Relaxed structures: MoReS3Se

The amount of Cl in MoReS3Se was varied, by putting it in place of one S atom (site 3 of 6) in cells of 24 and 12 atoms. In each cell the atoms and the lattice relaxed.

MoReS3Se (Pm), relaxed in PBE+D3(BJ) (VASP):
{"group": "Pm", "cell": {"a": 5.487, "b": 3.135, "c": 12.296, "beta": 90.54}, "sites": [["Mo", "1a", 0.316, 0, 0.2492], ["Mo", "1a", 0.6813, 0, 0.7506], ["Re", "1b", 0.1473, 0.5, 0.7501], ["Re", "1b", 0.8551, 0.5, 0.2496], ["S", "1a", 0.3296, 0, 0.629], ["S", "1a", 0.6649, 0, 0.1263], ["S", "1a", 0.6693, 0, 0.3719], ["S", "1b", 0.1654, 0.5, 0.1168], ["S", "1b", 0.1725, 0.5, 0.3824], ["S", "1b", 0.8343, 0.5, 0.8815], ["Se", "1a", 0.3367, 0, 0.8897], ["Se", "1b", 0.8277, 0.5, 0.603]]}

MoReS3Se (Pm), relaxed in r2SCAN+rVV10 (VASP):
{"group": "Pm", "cell": {"a": 5.568, "b": 3.18, "c": 12.594, "beta": 90.55}, "sites": [["Mo", "1a", 0.3175, 0, 0.2491], ["Mo", "1a", 0.685, 0, 0.7507], ["Re", "1b", 0.1425, 0.5, 0.7505], ["Re", "1b", 0.8541, 0.5, 0.2494], ["S", "1a", 0.3291, 0, 0.6353], ["S", "1a", 0.6668, 0, 0.1312], ["S", "1a", 0.6711, 0, 0.3669], ["S", "1b", 0.1655, 0.5, 0.1227], ["S", "1b", 0.1722, 0.5, 0.376], ["S", "1b", 0.8335, 0.5, 0.8773], ["Se", "1a", 0.3356, 0, 0.8826], ["Se", "1b", 0.8271, 0.5, 0.6084]]}

MoReS3Se (Pm), relaxed in rev-vdW-DF2 (CP2K):
{"group": "Pm", "cell": {"a": 5.551, "b": 3.17, "c": 12.637, "beta": 90.65}, "sites": [["Mo", "1a", 0.3155, 0, 0.2493], ["Mo", "1a", 0.6838, 0, 0.7504], ["Re", "1b", 0.1443, 0.5, 0.7501], ["Re", "1b", 0.8558, 0.5, 0.2496], ["S", "1a", 0.3279, 0, 0.6332], ["S", "1a", 0.6661, 0, 0.1298], ["S", "1a", 0.6714, 0, 0.3684], ["S", "1b", 0.1636, 0.5, 0.1201], ["S", "1b", 0.1716, 0.5, 0.3793], ["S", "1b", 0.836, 0.5, 0.8787], ["Se", "1a", 0.3364, 0, 0.8855], ["Se", "1b", 0.8276, 0.5, 0.6054]]}

Cl substituting for S (site 3 of 6) in MoReS3Se (Pm), 8.33% Cl, relaxed in PBE+D3(BJ) (VASP) (doubtful: the cells may differ in a second way, such as a distortion that only some of them made, so their differences needn't come from the stated change):
24
Lattice="0 -6.2957 0 5.4654 -3.1479 -0.0646 -0.1466 3.1479 12.5834" pbc="T T T"
Cl 1.18 -4.722 1.132
S 0.793 -1.574 1.642
S 3.65 -6.378 1.655
S 3.65 -3.066 1.655
Mo 1.696 -6.163 3.122
Mo 1.696 -3.28 3.122
Re 4.439 -4.722 3.156
Re 4.389 -7.87 3.356
S 3.475 -6.237 4.742
S 3.475 -3.206 4.742
S 0.865 -1.574 4.671
S 0.773 -4.722 4.812
Se 4.43 -1.574 7.472
Se 4.481 -4.722 7.593
S 1.735 -3.179 7.891
S 1.735 0.031 7.891
Mo 3.664 -3.075 9.357
Re 0.82 -1.574 9.395
Mo 3.664 -0.073 9.357
Re 0.658 1.574 9.383
S 4.508 -4.722 10.895
S 4.486 -1.574 11.034
Se 1.782 -3.195 11.075
Se 1.782 0.047 11.075

Cl substituting for S (site 3 of 6) in MoReS3Se (Pm), 8.33% Cl, relaxed in rev-vdW-DF2 (CP2K) (doubtful: the cells may differ in a second way, such as a distortion that only some of them made, so their differences needn't come from the stated change):
24
Lattice="0 -6.3575 0 5.5164 -3.1787 -0.0727 -0.1626 3.1787 12.9282" pbc="T T T"
Cl 1.177 -4.768 1.189
S 3.682 -6.437 1.735
S 3.682 -3.099 1.735
S 0.787 -1.589 1.712
Mo 1.701 -6.223 3.199
Re 4.482 -4.768 3.232
Mo 1.701 -3.313 3.199
Re 4.426 -7.947 3.438
S 3.512 -6.297 4.818
S 3.512 -3.239 4.818
S 0.863 -1.589 4.76
S 0.768 -4.768 4.904
Se 4.47 -1.589 7.706
Se 4.514 -4.768 7.838
S 1.733 -3.21 8.155
S 1.733 0.031 8.155
Mo 3.694 -3.094 9.614
Mo 3.694 -0.084 9.614
Re 0.647 1.589 9.647
Re 0.817 -1.589 9.656
S 4.55 -4.768 11.15
Se 1.785 -3.22 11.344
S 4.532 -1.589 11.304
Se 1.785 0.041 11.344

Cl substituting for S (site 3 of 6) in MoReS3Se (Pm), 16.7% Cl, relaxed in PBE+D3(BJ) (VASP):
12
Lattice="0 -3.1229 0 -5.4482 0 0.1107 0.2452 0 -12.7453" pbc="T T T"
Cl -4.181 -1.561 -11.428
S -1.63 0 -10.878
Mo -3.665 0 -9.455
Re -0.882 -1.561 -9.26
S -4.446 -1.561 -7.807
S -1.892 0 -7.823
Se -0.794 -1.561 -5.047
S -3.509 0 -4.676
Re -4.475 -1.561 -3.153
Mo -1.582 0 -3.215
S -0.731 -1.561 -1.616
Se -3.43 0 -1.45

Cl substituting for S (site 3 of 6) in MoReS3Se (Pm), 16.7% Cl, relaxed in r2SCAN+rVV10 (VASP):
12
Lattice="0 -3.1508 0 -5.5501 0 0.1069 0.2358 0 -12.9974" pbc="T T T"
Cl -4.254 -1.575 -11.603
S -1.661 0 -11.071
Mo -3.696 0 -9.69
Re -0.987 -1.575 -9.44
S -4.585 -1.575 -8.093
S -1.968 0 -8.01
Se -0.793 -1.575 -5.076
S -3.56 0 -4.681
Mo -1.575 0 -3.262
Re -4.582 -1.575 -3.198
S -0.734 -1.575 -1.67
Se -3.491 0 -1.549

Cl substituting for S (site 3 of 6) in MoReS3Se (Pm), 16.7% Cl, relaxed in rev-vdW-DF2 (CP2K):
12
Lattice="0 -3.1531 0 -5.5072 0 0.1119 0.2446 0 -13.0449" pbc="T T T"
Cl -4.242 -1.577 -11.672
S -1.647 0 -11.117
Mo -3.706 0 -9.694
Re -0.905 -1.577 -9.492
S -4.515 -1.577 -8.041
S -1.908 0 -8.05
Se -0.793 -1.577 -5.128
S -3.549 0 -4.73
Mo -1.584 0 -3.278
Re -4.533 -1.577 -3.215
S -0.725 -1.577 -1.67
Se -3.47 0 -1.512
